Relaxed structures: ZrZn2

In ZrZn2, every Zr atom was replaced by Nb, Hf or Ta. Each began in the structure of ZrZn2, and the atoms and the lattice relaxed within its symmetry.

NbZn2 (Fd-3m), held on the lattice of ZrZn2, relaxed in PBEsol (our DFT code):
{"group": "Fd-3m", "origin": 2, "cell": {"a": 7.278}, "sites": [["Nb", "8b", 0.125, 0.125, 0.625], ["Zn", "16c", 0, 0, 0]]}

NbZn2 (Fd-3m), held on the lattice of ZrZn2, relaxed in PBE (SIESTA):
{"group": "Fd-3m", "origin": 2, "cell": {"a": 7.349}, "sites": [["Nb", "8b", 0.125, 0.125, 0.625], ["Zn", "16c", 0, 0, 0]]}
